Sc4ZrAg3 (P4/mmm)

The starting structure is a calculated one from the Alexandria database (agm005988704).

r2SCAN: meta-GGA DFT (VASP), gave the structure
PBEsol: plane-wave DFT (VASP), relaxed for itself
PET-OMat-S: machine-learned potential, relaxed for itself
v2-sregTM: meta-GGA DFT (VASP), at the r2SCAN geometry

Computing times, on virtual CPUs of a shared Intel Xeon server
Method | k-points | One run
r2SCAN (VASP) | 11×11×3 | not given
r2SCAN (GPAW) | 11×11×3 | 20 min on 8 CPUs
PBEsol (VASP) | 11×11×3 | not given
OFR2 (VASP) | 11×11×3 | not given
v2-sregTM (VASP) | 11×11×3 | not given
RPA@PBEsol (VASP) | n/a | not given
PET-OMat-S | n/a | under 1 s on 1 CPU
One run is the wall time to compute the 8-atom cell from scratch, at fixed geometry with those k-points, plus any analysis of its bands, orbitals and charges, which differs between methods. The RPA's time for a cell covers about twenty starts of its program, on the primitive cell and several k-meshes, which count as one run.

v2-sregTM is a simplified and regularised form of Tao and Mo's meta-GGA. The density of states is a broadened average over interpolated bands, and can be 20% or more from the value at the Fermi level itself.

data_Sc4ZrAg3
_symmetry_space_group_name_H-M 'P4/mmm'
_symmetry_Int_Tables_number 123
_cell_length_a 3.324
_cell_length_b 3.324
_cell_length_c 15.181
_cell_angle_alpha 90
_cell_angle_beta 90
_cell_angle_gamma 90
loop_
_atom_site_label
_atom_site_fract_x
_atom_site_fract_y
_atom_site_fract_z
Sc1 0 0 0.1443
Sc2 0 0 0.3828
Zr1 0.5 0.5 0
Ag1 0.5 0.5 0.5
Ag2 0.5 0.5 0.2646

At 0 K, PET-OMat-S finds no imaginary vibration in a supercell of 32 atoms. The RPA's numerical error is about 5 meV per atom in a crystal with a clear gap and 15 in one without (40 in a magnetic metal), or at times three times that, so it doesn't resolve smaller differences. In RPA@PBEsol (VASP), at the r2SCAN geometry and so with some strain energy, this crystal's formation energy from the elements is −0.208 eV/atom.

Formation energy (eV/atom): r2SCAN gives −0.204, PBEsol gives −0.217, PET-OMat-S gives −0.214
Volume per atom (Å³): r2SCAN gives 20.97, PBEsol gives 20.17, PET-OMat-S gives 21.11
Bulk modulus (GPa): PET-OMat-S gives 75
Density of states at E_F (states/eV per atom): r2SCAN gives 0.97, PBEsol gives 1.06, v2-sregTM gives 1.06

It has no band gap in r2SCAN.